Relaxed structures: CoNi2Cu

In CoNi2Cu, a fraction x of the Co atoms was replaced by Ir. Every composition used one cell of 8 atoms with 2 of these sites, and the atoms and the lattice relaxed.

CoIrNi4Cu2 (I4/mmm), spin-polarized, relaxed in PBEsol:
{"group": "I4/mmm", "cell": {"a": 3.564, "c": 14.012}, "sites": [["Co", "2b", 0, 0, 0.5], ["Cu", "4e", 0, 0, 0.2507], ["Ir", "2a", 0, 0, 0], ["Ni", "8g", 0, 0.5, 0.1255]]}

CoIrNi4Cu2 (I4/mmm), spin-polarized, relaxed in HSE06:
{"group": "I4/mmm", "cell": {"a": 3.649, "c": 14.137}, "sites": [["Co", "2b", 0, 0, 0.5], ["Cu", "4e", 0, 0, 0.2496], ["Ir", "2a", 0, 0, 0], ["Ni", "8g", 0, 0.5, 0.1275]]}

CoIrNi4Cu2 (I4/mmm), spin-polarized, relaxed in HISS (doubtful):
{"group": "I4/mmm", "cell": {"a": 3.818, "c": 13.692}, "sites": [["Co", "2b", 0, 0, 0.5], ["Cu", "4e", 0, 0, 0.2487], ["Ir", "2a", 0, 0, 0], ["Ni", "8g", 0, 0.5, 0.1283]]}

IrNi2Cu (P4/mmm), relaxed in r2SCAN:
{"group": "P4/mmm", "cell": {"a": 2.618, "c": 6.839}, "sites": [["Cu", "1b", 0, 0, 0.5], ["Ir", "1a", 0, 0, 0], ["Ni", "2h", 0.5, 0.5, 0.2566]]}

IrNi2Cu (P4/mmm), relaxed in PBEsol:
{"group": "P4/mmm", "cell": {"a": 2.606, "c": 6.841}, "sites": [["Cu", "1b", 0, 0, 0.5], ["Ir", "1a", 0, 0, 0], ["Ni", "2h", 0.5, 0.5, 0.2566]]}

IrNi2Cu (P4/mmm), relaxed in HSE06:
{"group": "P4/mmm", "cell": {"a": 2.607, "c": 6.929}, "sites": [["Cu", "1b", 0, 0, 0.5], ["Ir", "1a", 0, 0, 0], ["Ni", "2h", 0.5, 0.5, 0.2524]]}
